Relaxed structures: NbMoReWS8

Biaxial strain was applied to NbMoReWS8 in the (010) plane. Positive strain is tensile. Indices refer to the conventional cell of the ordered crystal (Pmm2). The atoms and the rest of the lattice relaxed, so that the only stress is the imposed one.

NbMoReWS8 (Pmm2), relaxed in r2SCAN+D3(BJ) (VASP):
{"group": "Pmm2", "cell": {"a": 3.237, "b": 11.963, "c": 5.548}, "sites": [["Mo", "1b", 0, 0.5, 0.3356], ["Nb", "1d", 0.5, 0.5, 0.8318], ["Re", "1a", 0, 0, 0.6613], ["S", "2g", 0, 0.1292, 0.3339], ["S", "2g", 0, 0.369, 0.6637], ["S", "2h", 0.5, 0.125, 0.8299], ["S", "2h", 0.5, 0.3712, 0.1723], ["W", "1c", 0.5, 0, 0.1717]]}

NbMoReWS8 (Pmm2), relaxed in PBE+D3(BJ) (VASP):
{"group": "Pmm2", "cell": {"a": 3.199, "b": 11.717, "c": 5.506}, "sites": [["Mo", "1b", 0, 0.5, 0.3354], ["Nb", "1d", 0.5, 0.5, 0.8325], ["Re", "1a", 0, 0, 0.6614], ["S", "2g", 0, 0.1339, 0.334], ["S", "2g", 0, 0.3649, 0.6635], ["S", "2h", 0.5, 0.1304, 0.8303], ["S", "2h", 0.5, 0.3671, 0.1721], ["W", "1c", 0.5, 0, 0.171]]}

NbMoReWS8 (Pmm2), relaxed in LDA (SIESTA):
{"group": "Pmm2", "cell": {"a": 3.173, "b": 11.609, "c": 5.467}, "sites": [["Mo", "1b", 0, 0.5, 0.3351], ["Nb", "1d", 0.5, 0.5, 0.8322], ["Re", "1a", 0, 0, 0.6617], ["S", "2g", 0, 0.1351, 0.3341], ["S", "2g", 0, 0.3635, 0.663], ["S", "2h", 0.5, 0.1319, 0.8309], ["S", "2h", 0.5, 0.3658, 0.1718], ["W", "1c", 0.5, 0, 0.1713]]}

NbMoReWS8 (Pmm2), -2% biaxial strain in the (010) plane, relaxed in r2SCAN+D3(BJ) (VASP):
{"group": "Pmm2", "cell": {"a": 3.172, "b": 12.009, "c": 5.437}, "sites": [["Mo", "1b", 0, 0.5, 0.3351], ["Nb", "1d", 0.5, 0.5, 0.8319], ["Re", "1a", 0, 0, 0.6605], ["S", "2g", 0, 0.1312, 0.3336], ["S", "2g", 0, 0.3674, 0.6636], ["S", "2h", 0.5, 0.1274, 0.8309], ["S", "2h", 0.5, 0.3696, 0.1718], ["W", "1c", 0.5, 0, 0.1726]]}

NbMoReWS8 (Pmm2), -2% biaxial strain in the (010) plane, relaxed in PBE+D3(BJ) (VASP):
{"group": "Pmm2", "cell": {"a": 3.135, "b": 11.759, "c": 5.396}, "sites": [["Mo", "1b", 0, 0.5, 0.3353], ["Nb", "1d", 0.5, 0.5, 0.8325], ["Re", "1a", 0, 0, 0.6625], ["S", "2g", 0, 0.1357, 0.3335], ["S", "2g", 0, 0.3632, 0.6636], ["S", "2h", 0.5, 0.1336, 0.831], ["S", "2h", 0.5, 0.3655, 0.1719], ["W", "1c", 0.5, 0, 0.1698]]}

NbMoReWS8 (Pmm2), -2% biaxial strain in the (010) plane, relaxed in LDA (SIESTA):
{"group": "Pmm2", "cell": {"a": 3.11, "b": 11.673, "c": 5.358}, "sites": [["Mo", "1b", 0, 0.5, 0.335], ["Nb", "1d", 0.5, 0.5, 0.8322], ["Re", "1a", 0, 0, 0.6627], ["S", "2g", 0, 0.1366, 0.3338], ["S", "2g", 0, 0.362, 0.6633], ["S", "2h", 0.5, 0.1346, 0.8314], ["S", "2h", 0.5, 0.3643, 0.1715], ["W", "1c", 0.5, 0, 0.1701]]}

NbMoReWS8 (Pmm2), -1% biaxial strain in the (010) plane, relaxed in r2SCAN+D3(BJ) (VASP):
{"group": "Pmm2", "cell": {"a": 3.204, "b": 11.985, "c": 5.492}, "sites": [["Mo", "1b", 0, 0.5, 0.3353], ["Nb", "1d", 0.5, 0.5, 0.8319], ["Re", "1a", 0, 0, 0.6607], ["S", "2g", 0, 0.1302, 0.3338], ["S", "2g", 0, 0.3682, 0.6637], ["S", "2h", 0.5, 0.1262, 0.8303], ["S", "2h", 0.5, 0.3704, 0.172], ["W", "1c", 0.5, 0, 0.1723]]}

NbMoReWS8 (Pmm2), -1% biaxial strain in the (010) plane, relaxed in PBE+D3(BJ) (VASP):
{"group": "Pmm2", "cell": {"a": 3.167, "b": 11.735, "c": 5.451}, "sites": [["Mo", "1b", 0, 0.5, 0.3352], ["Nb", "1d", 0.5, 0.5, 0.8324], ["Re", "1a", 0, 0, 0.6618], ["S", "2g", 0, 0.1349, 0.3338], ["S", "2g", 0, 0.3641, 0.6634], ["S", "2h", 0.5, 0.132, 0.8308], ["S", "2h", 0.5, 0.3663, 0.1719], ["W", "1c", 0.5, 0, 0.1707]]}

NbMoReWS8 (Pmm2), -1% biaxial strain in the (010) plane, relaxed in LDA (SIESTA):
{"group": "Pmm2", "cell": {"a": 3.141, "b": 11.638, "c": 5.413}, "sites": [["Mo", "1b", 0, 0.5, 0.3351], ["Nb", "1d", 0.5, 0.5, 0.8323], ["Re", "1a", 0, 0, 0.6618], ["S", "2g", 0, 0.1359, 0.3338], ["S", "2g", 0, 0.3627, 0.6632], ["S", "2h", 0.5, 0.1332, 0.8312], ["S", "2h", 0.5, 0.365, 0.1717], ["W", "1c", 0.5, 0, 0.1709]]}

NbMoReWS8 (Pmm2), +1% biaxial strain in the (010) plane, relaxed in r2SCAN+D3(BJ) (VASP):
{"group": "Pmm2", "cell": {"a": 3.269, "b": 11.949, "c": 5.603}, "sites": [["Mo", "1b", 0, 0.5, 0.3364], ["Nb", "1d", 0.5, 0.5, 0.8321], ["Re", "1a", 0, 0, 0.6615], ["S", "2g", 0, 0.1281, 0.3334], ["S", "2g", 0, 0.3698, 0.6642], ["S", "2h", 0.5, 0.1241, 0.8291], ["S", "2h", 0.5, 0.372, 0.1731], ["W", "1c", 0.5, 0, 0.1704]]}

NbMoReWS8 (Pmm2), +1% biaxial strain in the (010) plane, relaxed in PBE+D3(BJ) (VASP):
{"group": "Pmm2", "cell": {"a": 3.231, "b": 11.703, "c": 5.561}, "sites": [["Mo", "1b", 0, 0.5, 0.3357], ["Nb", "1d", 0.5, 0.5, 0.8325], ["Re", "1a", 0, 0, 0.6614], ["S", "2g", 0, 0.1329, 0.3341], ["S", "2g", 0, 0.3658, 0.6635], ["S", "2h", 0.5, 0.129, 0.8298], ["S", "2h", 0.5, 0.368, 0.1724], ["W", "1c", 0.5, 0, 0.1709]]}

NbMoReWS8 (Pmm2), +1% biaxial strain in the (010) plane, relaxed in LDA (SIESTA):
{"group": "Pmm2", "cell": {"a": 3.205, "b": 11.584, "c": 5.522}, "sites": [["Mo", "1b", 0, 0.5, 0.3355], ["Nb", "1d", 0.5, 0.5, 0.8323], ["Re", "1a", 0, 0, 0.6615], ["S", "2g", 0, 0.1341, 0.3341], ["S", "2g", 0, 0.3643, 0.6631], ["S", "2h", 0.5, 0.1305, 0.8304], ["S", "2h", 0.5, 0.3666, 0.1722], ["W", "1c", 0.5, 0, 0.1712]]}

NbMoReWS8 (Pmm2), +2% biaxial strain in the (010) plane, relaxed in r2SCAN+D3(BJ) (VASP):
{"group": "Pmm2", "cell": {"a": 3.301, "b": 11.937, "c": 5.659}, "sites": [["Mo", "1b", 0, 0.5, 0.3365], ["Nb", "1d", 0.5, 0.5, 0.8319], ["Re", "1a", 0, 0, 0.662], ["S", "2g", 0, 0.1272, 0.3335], ["S", "2g", 0, 0.3706, 0.6641], ["S", "2h", 0.5, 0.1232, 0.8289], ["S", "2h", 0.5, 0.3728, 0.1733], ["W", "1c", 0.5, 0, 0.1699]]}

NbMoReWS8 (Pmm2), +2% biaxial strain in the (010) plane, relaxed in PBE+D3(BJ) (VASP):
{"group": "Pmm2", "cell": {"a": 3.263, "b": 11.691, "c": 5.616}, "sites": [["Mo", "1b", 0, 0.5, 0.3361], ["Nb", "1d", 0.5, 0.5, 0.8325], ["Re", "1a", 0, 0, 0.6616], ["S", "2g", 0, 0.1318, 0.334], ["S", "2g", 0, 0.3667, 0.6636], ["S", "2h", 0.5, 0.1278, 0.8293], ["S", "2h", 0.5, 0.3689, 0.1728], ["W", "1c", 0.5, 0, 0.1704]]}

NbMoReWS8 (Pmm2), +2% biaxial strain in the (010) plane, relaxed in LDA (SIESTA):
{"group": "Pmm2", "cell": {"a": 3.237, "b": 11.565, "c": 5.577}, "sites": [["Mo", "1b", 0, 0.5, 0.3357], ["Nb", "1d", 0.5, 0.5, 0.8323], ["Re", "1a", 0, 0, 0.6617], ["S", "2g", 0, 0.1331, 0.3341], ["S", "2g", 0, 0.3652, 0.6631], ["S", "2h", 0.5, 0.1294, 0.8299], ["S", "2h", 0.5, 0.3674, 0.1725], ["W", "1c", 0.5, 0, 0.1708]]}

NbMoReWS8 (Pmm2), +2% biaxial strain in the (010) plane, other dimensions held, relaxed in r2SCAN+D3(BJ) (VASP):
{"group": "Pmm2", "cell": {"a": 3.301, "b": 11.966, "c": 5.659}, "sites": [["Mo", "1b", 0, 0.5, 0.3364], ["Nb", "1d", 0.5, 0.5, 0.8318], ["Re", "1a", 0, 0, 0.6621], ["S", "2g", 0, 0.1269, 0.3336], ["S", "2g", 0, 0.3709, 0.664], ["S", "2h", 0.5, 0.1229, 0.8291], ["S", "2h", 0.5, 0.3731, 0.1732], ["W", "1c", 0.5, 0, 0.1701]]}

NbMoReWS8 (Pmm2), +2% biaxial strain in the (010) plane, other dimensions held, relaxed in PBE+D3(BJ) (VASP):
{"group": "Pmm2", "cell": {"a": 3.263, "b": 11.717, "c": 5.616}, "sites": [["Mo", "1b", 0, 0.5, 0.3361], ["Nb", "1d", 0.5, 0.5, 0.8326], ["Re", "1a", 0, 0, 0.6615], ["S", "2g", 0, 0.1315, 0.334], ["S", "2g", 0, 0.3669, 0.6637], ["S", "2h", 0.5, 0.1276, 0.8292], ["S", "2h", 0.5, 0.3691, 0.1728], ["W", "1c", 0.5, 0, 0.1704]]}

NbMoReWS8 (Pmm2), +2% biaxial strain in the (010) plane, other dimensions held, relaxed in LDA (SIESTA):
{"group": "Pmm2", "cell": {"a": 3.237, "b": 11.609, "c": 5.577}, "sites": [["Mo", "1b", 0, 0.5, 0.3355], ["Nb", "1d", 0.5, 0.5, 0.832], ["Re", "1a", 0, 0, 0.6618], ["S", "2g", 0, 0.1327, 0.3344], ["S", "2g", 0, 0.3656, 0.6629], ["S", "2h", 0.5, 0.1289, 0.8302], ["S", "2h", 0.5, 0.3678, 0.1723], ["W", "1c", 0.5, 0, 0.1713]]}
